Relaxed structures: Au6CuAl2

Films of Au6CuAl2 were cut with (001) or (010) faces. Each has the bulk's composition, and bare surfaces. Indices refer to the conventional cell of the ordered crystal (Fmmm). On the tetragonal axes of the simpler crystal in which Al and Cu aren't told apart, (001) is of the type {110} and (010) is of the type {001}. The in-plane lattice was held at the bulk's, and all atoms relaxed.

Au6CuAl2 (Fmmm), relaxed in PBEsol:
{"group": "Fmmm", "cell": {"a": 4.111, "b": 11.176, "c": 12.394}, "sites": [["Al", "8i", 0, 0, 0.3441], ["Au", "8h", 0, 0.1595, 0.5], ["Au", "16m", 0, 0.1502, 0.1692], ["Cu", "4a", 0, 0, 0]]}

Au6CuAl2 (Fmmm), relaxed in r2SCAN+D3(BJ)-ATM:
{"group": "Fmmm", "cell": {"a": 4.129, "b": 11.221, "c": 12.435}, "sites": [["Al", "8i", 0, 0, 0.3435], ["Au", "8h", 0, 0.1584, 0.5], ["Au", "16m", 0, 0.149, 0.1692], ["Cu", "4a", 0, 0, 0]]}

The (001) surface of Au6CuAl2 (Fmmm), 12.4 Å film, relaxed in r2SCAN:
18
Lattice="4.1369 0 0 -2.0684 5.6424 0 0 0 23.3915" pbc="T T F"
Au 2.068 1.66 6.503
Au 0 3.982 6.503
Al 0 0 6.575
Cu 2.068 0 8.628
Au 0 1.77 8.572
Au 2.068 3.872 8.572
Al 0 0 10.531
Au 2.068 1.695 10.693
Au 0 3.948 10.693
Au 0 1.695 12.698
Au 2.068 3.948 12.698
Al 2.068 0 12.861
Cu 0 0 14.763
Au 2.068 1.77 14.82
Au 0 3.872 14.82
Al 2.068 0 16.817
Au 0 1.66 16.888
Au 2.068 3.982 16.888

The (001) surface of Au6CuAl2 (Fmmm), 12.4 Å film, relaxed in PBEsol:
18
Lattice="4.1109 0 0 -2.0554 5.588 0 0 0 23.3915" pbc="T T F"
Au 2.055 1.68 6.547
Au 0 3.908 6.547
Al 0 0 6.592
Cu 2.055 0 8.637
Au 0 1.763 8.597
Au 2.055 3.825 8.597
Al 0 0 10.539
Au 2.055 1.695 10.696
Au 0 3.893 10.696
Au 0 1.695 12.695
Au 2.055 3.893 12.695
Al 2.055 0 12.852
Cu 0 0 14.754
Au 2.055 1.763 14.795
Au 0 3.825 14.795
Al 2.055 0 16.799
Au 0 1.68 16.844
Au 2.055 3.908 16.844

The (010) surface of Au6CuAl2 (Fmmm), 11.2 Å film, relaxed in r2SCAN:
18
Lattice="6.5644 -0.0019 0 -1.3024 3.9265 0 0 0 22.1519" pbc="T T F"
Au 0 0 6.575
Au 3.918 1.3 6.646
Au 1.344 2.625 6.646
Al 1.858 0.616 8.261
Cu -0.651 1.963 8.299
Al 3.404 3.308 8.261
Au 3.907 1.296 9.932
Au 1.355 2.629 9.932
Au 0 0 10.055
Au -0.651 1.963 12.097
Au 2.006 0.665 12.22
Au 3.256 3.259 12.22
Cu 0 0 13.853
Al 4.055 1.345 13.891
Al 1.207 2.579 13.891
Au 1.995 0.662 15.506
Au 3.267 3.263 15.506
Au -0.651 1.963 15.577

The (010) surface of Au6CuAl2 (Fmmm), 11.2 Å film, relaxed in PBEsol:
18
Lattice="6.529 0 0 -1.2942 3.9018 0 0 0 22.1519" pbc="T T F"
Au 0 0 6.598
Au 3.898 1.293 6.672
Au 1.336 2.609 6.672
Al 1.842 0.611 8.288
Cu -0.647 1.951 8.328
Al 3.393 3.291 8.288
Au 3.886 1.289 9.959
Au 1.349 2.613 9.959
Au 0 0 10.078
Au -0.647 1.951 12.074
Au 1.996 0.662 12.193
Au 3.239 3.24 12.193
Cu 0 0 13.824
Al 4.04 1.34 13.864
Al 1.195 2.562 13.864
Au 1.983 0.658 15.48
Au 3.251 3.244 15.48
Au -0.647 1.951 15.554

The (010) surface of Au6CuAl2 (Fmmm), 11.2 Å film, relaxed in r2SCAN+D3(BJ)-ATM:
18
Lattice="6.5517 -0.0018 0 -1.2998 3.9188 0 0 0 22.1519" pbc="T T F"
Au 0 0 6.589
Au 3.912 1.297 6.659
Au 1.34 2.62 6.659
Al 1.856 0.616 8.274
Cu -0.65 1.959 8.313
Al 3.396 3.301 8.274
Au 3.899 1.293 9.941
Au 1.353 2.624 9.941
Au 0 0 10.059
Au -0.65 1.959 12.093
Au 2.002 0.664 12.211
Au 3.249 3.253 12.211
Cu 0 0 13.839
Al 4.046 1.342 13.878
Al 1.206 2.575 13.878
Au 1.99 0.66 15.492
Au 3.262 3.257 15.492
Au -0.65 1.959 15.563
